Relaxed structures: SnSi7C8

In SnSi7C8, one C atom in 16 (site 3 of 8) was replaced by B, N or P. All runs used one cell of 32 atoms, in which the atoms and the lattice relaxed.

B substituting for C (site 3 of 8) in SnSi7C8 (Cm), 1 in 16, relaxed in r2SCAN (VASP):
32
Lattice="-0.0005 6.2862 0.0029 1.3929 3.1406 -5.279 -10.717 1.5724 -0.0159" pbc="T T T"
Si -3.411 6.284 -4.669
Si -3.394 9.432 -4.629
Si -6.094 4.716 -4.461
Si -6.096 7.852 -4.46
Sn -8.92 6.281 -4.261
C -1.544 3.144 -4.157
C -1.555 6.285 -4.177
Sn -8.905 9.43 -4.248
C -4.259 4.716 -3.976
C -4.26 7.853 -3.975
C -6.866 6.283 -3.714
C -6.838 9.428 -3.693
Si -1.203 4.714 -3.115
Si -1.207 7.857 -3.118
C 0.588 1.569 -2.529
C 0.597 4.716 -2.521
Si -4.147 4.69 -2.057
Si -4.145 7.884 -2.051
Si -6.866 3.142 -1.789
Si -6.914 6.285 -1.795
C -2.32 1.587 -1.569
Si -9.675 4.708 -1.606
C -2.323 4.7 -1.57
Si -9.675 7.864 -1.604
C -5.013 3.142 -1.3
B -5.037 6.283 -1.305
C -7.794 4.7 -1.105
C -7.794 7.87 -1.102
Si -1.941 3.146 -0.54
Si -1.967 6.284 -0.545
C -0.13 3.148 -0.193
C -0.146 6.281 -0.2

B substituting for C (site 3 of 8) in SnSi7C8 (Cm), 1 in 16, relaxed in PBEsol (VASP):
32
Lattice="-0.0006 6.2853 0.0033 1.393 3.1397 -5.2766 -10.7169 1.5724 -0.0155" pbc="T T T"
Si -3.41 6.283 -4.667
Si -3.394 9.431 -4.626
Si -6.093 4.715 -4.462
Si -6.096 7.851 -4.461
Sn -8.918 6.279 -4.259
C -1.543 3.143 -4.154
C -1.554 6.284 -4.173
Sn -8.902 9.428 -4.244
C -4.259 4.715 -3.974
C -4.259 7.852 -3.973
C -6.867 6.282 -3.712
C -6.838 9.426 -3.691
Si -1.202 4.713 -3.113
Si -1.208 7.856 -3.115
C 0.59 1.568 -2.529
C 0.6 4.715 -2.521
Si -4.151 4.69 -2.057
Si -4.149 7.883 -2.051
Si -6.866 3.141 -1.786
Si -6.915 6.284 -1.793
C -2.321 1.587 -1.568
Si -9.669 4.707 -1.606
C -2.324 4.699 -1.569
Si -9.669 7.863 -1.603
C -5.013 3.142 -1.299
B -5.037 6.282 -1.302
C -7.794 4.699 -1.105
C -7.795 7.869 -1.101
Si -1.945 3.145 -0.539
Si -1.973 6.283 -0.544
C -0.129 3.148 -0.191
C -0.148 6.279 -0.199

N substituting for C (site 3 of 8) in SnSi7C8 (Cm), 1 in 16, relaxed in r2SCAN (VASP):
32
Lattice="0.0004 6.2679 -0.0019 1.39 3.1356 -5.2581 -10.6093 1.5663 0.0045" pbc="T T T"
Si -3.391 6.269 -4.656
Si -3.382 9.402 -4.605
Si -6.021 4.707 -4.427
Si -6.021 7.83 -4.428
C -1.545 3.135 -4.17
Sn -8.809 6.271 -4.212
C -1.546 6.269 -4.163
Sn -8.809 9.402 -4.218
C -4.21 4.704 -3.957
C -4.21 7.834 -3.959
C -6.755 9.402 -3.664
C -6.748 6.269 -3.646
Si -1.212 4.706 -3.111
Si -1.207 7.832 -3.11
C 0.591 1.567 -2.511
C 0.582 4.701 -2.515
Si -4.121 4.653 -2.058
Si -4.121 7.883 -2.06
Si -6.789 3.134 -1.764
Si -6.794 6.268 -1.769
C -2.328 1.56 -1.552
Si -9.571 4.704 -1.584
C -2.328 4.709 -1.552
Si -9.567 7.831 -1.585
C -4.963 3.134 -1.292
N -4.966 6.268 -1.287
C -7.664 4.707 -1.084
C -7.662 7.828 -1.085
Si -1.937 3.134 -0.537
Si -1.925 6.269 -0.539
C -0.125 3.133 -0.194
C -0.116 6.27 -0.192

N substituting for C (site 3 of 8) in SnSi7C8 (Cm), 1 in 16, relaxed in PBEsol (VASP):
32
Lattice="0 6.2691 -0.0003 1.3915 3.1348 -5.2584 -10.6046 1.5673 0.0096" pbc="T T T"
Si -3.385 6.27 -4.653
Si -3.38 9.403 -4.607
Si -6.018 4.706 -4.427
Si -6.018 7.832 -4.427
C -1.542 3.134 -4.168
Sn -8.803 6.271 -4.204
C -1.542 6.27 -4.16
Sn -8.804 9.402 -4.211
C -4.205 4.704 -3.955
C -4.205 7.834 -3.956
C -6.752 9.404 -3.661
C -6.742 6.269 -3.643
Si -1.212 4.706 -3.109
Si -1.208 7.833 -3.107
C 0.593 1.567 -2.511
C 0.585 4.702 -2.514
Si -4.125 4.66 -2.054
Si -4.127 7.879 -2.056
Si -6.787 3.134 -1.762
Si -6.791 6.27 -1.764
Si -9.559 4.705 -1.579
Si -9.556 7.833 -1.579
C -2.329 1.559 -1.55
C -2.327 4.71 -1.549
C -4.96 3.135 -1.288
N -4.961 6.268 -1.283
C -7.66 4.708 -1.082
C -7.658 7.83 -1.082
Si -1.94 3.134 -0.535
Si -1.926 6.27 -0.535
C -0.124 3.133 -0.191
C -0.114 6.271 -0.187

P substituting for C (site 3 of 8) in SnSi7C8 (Cm), 1 in 16, relaxed in r2SCAN (VASP):
32
Lattice="-0.0001 6.3483 -0.0001 1.4017 3.1742 -5.3287 -10.7582 1.5872 -0.0104" pbc="T T T"
Si -3.431 6.348 -4.721
Si -6.121 4.77 -4.494
Si -6.123 7.927 -4.495
Si -3.395 9.523 -4.455
Sn -8.98 6.343 -4.319
Sn -8.937 9.528 -4.29
C -1.523 3.175 -4.18
C -1.56 6.348 -4.219
C -4.282 4.783 -4.03
C -4.282 7.914 -4.029
C -6.909 6.348 -3.744
C -6.858 9.523 -3.722
Si -1.191 4.767 -3.141
Si -1.193 7.93 -3.145
C 0.601 1.583 -2.554
C 0.61 4.765 -2.546
Si -4.079 4.55 -2.167
Si -4.076 8.147 -2.165
Si -7.122 6.349 -1.855
Si -6.896 3.174 -1.799
C -2.303 1.608 -1.578
C -2.309 4.742 -1.58
Si -9.734 4.75 -1.621
Si -9.735 7.946 -1.618
C -5.049 3.174 -1.299
P -5.013 6.349 -1.311
C -7.839 4.742 -1.109
C -7.84 7.954 -1.106
Si -1.969 6.345 -0.553
Si -1.931 3.178 -0.539
C -0.119 3.185 -0.189
C -0.143 6.337 -0.203

P substituting for C (site 3 of 8) in SnSi7C8 (Cm), 1 in 16, relaxed in PBEsol (VASP):
32
Lattice="0.0002 6.3529 -0.0012 1.4026 3.1775 -5.3288 -10.7462 1.5879 -0.0058" pbc="T T T"
Si -3.422 6.352 -4.718
Si -6.112 4.773 -4.494
Si -6.114 7.933 -4.496
Si -3.386 9.531 -4.458
Sn -8.966 6.348 -4.318
Sn -8.923 9.536 -4.287
C -1.516 3.178 -4.177
C -1.555 6.353 -4.216
C -4.273 4.785 -4.027
C -4.272 7.922 -4.028
C -6.898 6.353 -3.743
C -6.847 9.53 -3.72
Si -1.188 4.772 -3.14
Si -1.191 7.935 -3.145
C 0.604 1.584 -2.555
C 0.617 4.769 -2.546
Si -4.079 4.558 -2.164
Si -4.074 8.149 -2.163
Si -7.124 6.353 -1.854
Si -6.888 3.176 -1.795
C -2.301 1.609 -1.575
C -2.307 4.745 -1.579
Si -9.717 4.753 -1.617
Si -9.717 7.953 -1.615
C -5.04 3.176 -1.297
P -5.011 6.354 -1.31
C -7.829 4.743 -1.105
C -7.83 7.963 -1.103
Si -1.975 6.35 -0.553
Si -1.934 3.181 -0.537
C -0.118 3.189 -0.187
C -0.145 6.341 -0.202
